Relaxed structures: Ni3Fe

In Ni3Fe, every Fe atom was replaced by Ru, Sn or Pt. Each began in the structure of Ni3Fe, and the atoms and the lattice relaxed within its symmetry.

Ni3Sn (R-3m), spin-polarized, unstable to distortion according to a learned potential, relaxed in PBE:
{"group": "R-3m", "cell": {"a": 2.931, "c": 23.062}, "sites": [["Ni", "3b", 0, 0, 0.5], ["Ni", "6c", 0, 0, 0.2445], ["Sn", "3a", 0, 0, 0]]}

Ni3Pt (R-3m), spin-polarized, relaxed in PBE:
{"group": "R-3m", "cell": {"a": 2.634, "c": 24.833}, "sites": [["Ni", "3b", 0, 0, 0.5], ["Ni", "6c", 0, 0, 0.245], ["Pt", "3a", 0, 0, 0]]}

Ni3Sn (R-3m), held on the lattice of Ni3Fe, spin-polarized, relaxed in PBE:
{"group": "R-3m", "cell": {"a": 2.501, "c": 24.591}, "sites": [["Ni", "3b", 0, 0, 0.5], ["Ni", "6c", 0, 0, 0.245], ["Sn", "3a", 0, 0, 0]]}
